Relaxed structures: HfTiGe2Si2

Films of HfTiGe2Si2 with (110) faces were cut to different thicknesses. Each has the bulk's composition, and bare surfaces. Indices refer to the conventional cell of the ordered crystal (F222). The in-plane lattice was held at the bulk's, and all atoms relaxed.

The (110) surface of HfTiGe2Si2 (F222), 8.7 Å film, relaxed in PBE (VASP):
24
Lattice="8.8994 0 0 0 5.0039 0 0 0 20.9614" pbc="T T F"
Si 4.318 3.328 6.461
Ge 2.281 4.829 6.488
Hf 0.088 1.126 7.28
Ti 6.638 3.777 7.4
Ge 2.323 2.424 7.833
Si 4.436 0.024 8.184
Ge 6.555 1.286 8.266
Si 0.069 3.666 8.509
Ti 2.204 4.997 9.441
Hf 4.463 2.554 9.451
Si 0.001 1.295 10.019
Ge 6.671 3.926 10.087
Si 4.451 0.054 10.942
Ge 2.221 2.427 10.874
Ti 6.653 1.356 11.52
Hf 0.013 3.799 11.51
Si 4.519 2.688 12.453
Ge 2.105 0.063 12.695
Si 8.886 1.325 12.777
Ge 6.773 3.93 13.128
Ti 2.188 2.576 13.561
Hf 4.538 0.223 13.681
Ge 6.73 1.524 14.473
Si 8.768 3.025 14.5
